Relaxed structures: NiZnSb

In NiZnSb, one Ni atom in 8 was replaced by Fe, Ag or Au. All runs used one cell of 24 atoms, in which the atoms and the lattice relaxed.

Fe substituting for Ni in NiZnSb (F-43m), 1 in 8, spin-polarized, relaxed in PBEsol (VASP):
{"group": "F-43m", "cell": {"a": 11.723}, "sites": [["Fe", "4a", 0, 0, 0], ["Ni", "4b", 0, 0, 0.5], ["Ni", "24g", 0.0002, 0.25, 0.75], ["Sb", "16e", 0.1247, 0.1247, 0.8753], ["Sb", "16e", 0.1249, 0.1249, 0.3751], ["Zn", "16e", 0.125, 0.125, 0.625], ["Zn", "16e", 0.1257, 0.1257, 0.1257]]}

Ag substituting for Ni in NiZnSb (F-43m), 1 in 8, relaxed in PBEsol (VASP):
{"group": "F-43m", "cell": {"a": 11.833}, "sites": [["Ag", "4a", 0, 0, 0], ["Ni", "4b", 0, 0, 0.5], ["Ni", "24g", 0.0007, 0.25, 0.75], ["Sb", "16e", 0.1245, 0.1245, 0.6245], ["Sb", "16e", 0.1317, 0.1317, 0.1317], ["Zn", "16e", 0.1236, 0.1236, 0.3764], ["Zn", "16e", 0.1312, 0.1312, 0.8688]]}

Au substituting for Ni in NiZnSb (F-43m), 1 in 8, relaxed in PBEsol (VASP):
{"group": "F-43m", "cell": {"a": 11.835}, "sites": [["Au", "4a", 0, 0, 0], ["Ni", "4b", 0, 0, 0.5], ["Ni", "24g", 0.0007, 0.25, 0.25], ["Sb", "16e", 0.1247, 0.1247, 0.3753], ["Sb", "16e", 0.1323, 0.1323, 0.8677], ["Zn", "16e", 0.1231, 0.1231, 0.6231], ["Zn", "16e", 0.1307, 0.1307, 0.1307]]}
